Computed properties of AgCNTe (Pnnm)

This crystal was modelled from AgCNS (Pnnm) by replacing S by Te.

How was it computed?
Structure relaxed by HSE06 in the program VASP. Also run on that structure: G0W0@HSE06 (VASP). Relaxed separately: r2SCAN (VASP).

Computing times, on virtual CPUs of a shared Intel Xeon server
Method | k-points | One run
HSE06 (VASP) | 2×1×3 | 8.5 min on 4 CPUs
r2SCAN (VASP) | 4×3×7 | 5.1 min on 6 CPUs
mTASK (VASP) | 4×3×7 | 10 min on 2 CPUs
M06-SX (VASP) | 2×2×4 | 11 min on 16 CPUs
G0W0@HSE06 (VASP) | 1×1×2 | 15 min on 16 CPUs
evGW0@r2SCAN (VASP) | 1×1×2 | 12 min on 16 CPUs
One run is the wall time to compute the 16-atom cell from scratch, at fixed geometry with those k-points, plus any analysis of its bands, orbitals and charges, which differs between methods. Semilocal runs correct the energies, forces and stresses of HSE06 (VASP) for a coarse k-mesh, and a single run's time leaves them out.

The G0W0@HSE06 gap is rough, as its basis and k-mesh aren't fully converged. Spin-orbit coupling is left out of the properties listed below, though the crystal holds Te. The formation energy's elemental references include diamond-cubic C. The HSE06 k-mesh is coarse, which can put its gap about 0.1 eV off.

Where are the atoms?
data_AgCNTe
_symmetry_space_group_name_H-M 'Pnnm'
_symmetry_Int_Tables_number 58
_cell_length_a 7.857
_cell_length_b 11.947
_cell_length_c 4.723
_cell_angle_alpha 90
_cell_angle_beta 90
_cell_angle_gamma 90
loop_
_atom_site_label
_atom_site_fract_x
_atom_site_fract_y
_atom_site_fract_z
C1 0.6723 0.1079 0
N1 0.7372 0.0207 0
Te1 0.5563 0.2603 0
Ag1 0.2205 0.1664 0

What does the calculation predict?
Property | HSE06 | G0W0@HSE06 | r2SCAN
Band gap (eV) | 2.83 | 3.53 | 2.00
Formation energy (eV/atom) | 0.314 | n/a | 0.337
Volume per atom (Å³) | 27.71 | n/a | 25.76
Harmonic-mean electron mass (m_e) | n/a | n/a | 0.512
Harmonic-mean hole mass (m_e) | n/a | n/a | 0.48

In HSE06 the gap is direct; the valence edge is mainly Te p and Ag d. The self-consistent evGW0@r2SCAN in the program VASP gives a band gap of 3.34 eV.

What is known of its stability?
At 0 K, PBEsol in the program VASP finds no imaginary vibration at the zone centre. In HSE06 it is unstable against its elements.